Relaxed structures: SbSeI

One point defect at a time was put into SbSeI: I-on-Se antisite; Se-on-I antisite. The perfect cell has 36 atoms. Its lattice was held, and the atoms relaxed.

SbSeI (P21/c), relaxed in PBE+D3(BJ) (VASP):
{"group": "P2_1/c", "cell": {"a": 4.109, "b": 10.393, "c": 8.629, "beta": 90.0}, "sites": [["I", "4e", 0.2501, 0.6723, 0.9838], ["Sb", "4e", 0.2499, 0.1292, 0.8764], ["Se", "4e", 0.25, 0.0499, 0.1686]]}

A neutral I-on-Se antisite in SbSeI (P21/c), 36-atom cell, relaxed in PBE+D3(BJ) (VASP):
36
Lattice="-8.6289 -4.1092 0 0 0 -10.3935 8.6289 -8.2184 0" pbc="T T T"
Se -1.441 -9.247 -9.868
Se -1.438 -5.122 -9.868
I -1.604 -1.03 -9.783
Sb 1.107 -9.26 -9.054
Sb -7.349 -5.145 -9.019
Sb 1.11 -5.141 -9.048
I -4.447 -7.178 -8.622
I 4.125 -7.172 -8.568
I -4.534 -3.11 -8.571
I -0.068 -11.298 -6.978
I -0.127 -7.195 -6.987
I -0.092 -3.094 -6.972
Sb 5.384 -9.257 -6.487
Sb -3.223 -5.15 -6.505
Sb 5.387 -5.131 -6.535
Se 2.848 -9.233 -5.703
Se -5.761 -5.154 -5.723
Se 2.863 -5.111 -5.723
Se -2.857 -7.195 -4.666
Se 5.767 -7.193 -4.672
Se -2.881 -3.088 -4.651
Sb -5.39 -7.181 -3.865
Sb 3.235 -7.176 -3.855
Sb -5.422 -3.076 -3.855
I 0.124 -5.155 -3.452
I 0.121 -9.231 -3.44
I 0.115 -1.025 -3.427
I 4.373 -9.249 -1.822
I -4.176 -5.118 -1.782
I 4.474 -5.143 -1.78
Sb -1.051 -11.136 -1.487
Sb -1.02 -3.237 -1.489
Sb -1.119 -7.18 -1.254
Se 1.438 -11.327 -0.52
Se 1.439 -7.189 -0.53
Se 1.464 -3.08 -0.524

A neutral Se-on-I antisite in SbSeI (P21/c), 36-atom cell, spin-polarized, relaxed in PBE+D3(BJ) (VASP):
36
Lattice="-8.6289 -4.1092 0 0 0 -10.3935 8.6289 -8.2184 0" pbc="T T T"
Se -1.462 -9.245 -9.904
Se -1.5 -5.13 -9.885
Se -1.496 -1.033 -9.88
Sb 1.042 -9.243 -9.066
Sb 0.983 -5.12 -9.077
Sb 0.988 -1.038 -9.069
I -4.455 -7.19 -8.602
I 4.179 -7.199 -8.609
I -4.473 -3.082 -8.586
I -0.155 -11.299 -6.972
I -0.154 -7.196 -6.981
I -0.096 -3.08 -6.911
Sb 5.388 -5.142 -6.558
Sb 5.353 -9.249 -6.54
Sb -3.228 -5.127 -6.549
Se 2.831 -9.237 -5.695
Se -5.748 -5.138 -5.718
Se 2.87 -5.146 -5.723
Se -2.838 -7.202 -4.69
Se 5.779 -7.183 -4.679
Se -2.855 -3.082 -4.675
Sb -5.366 -7.191 -3.872
Sb 3.253 -7.181 -3.85
Sb -5.381 -3.093 -3.835
I 0.188 -5.177 -3.408
I 0.19 -0.989 -3.406
Se 0.126 -9.247 -3.118
I 4.472 -9.255 -1.803
I -4.19 -5.135 -1.794
I 4.465 -5.128 -1.779
Sb -0.983 -11.141 -1.51
Sb -0.985 -7.352 -1.516
Sb -1.125 -3.078 -1.255
Se 1.475 -11.291 -0.519
Se 1.474 -7.198 -0.525
Se 1.433 -3.08 -0.525
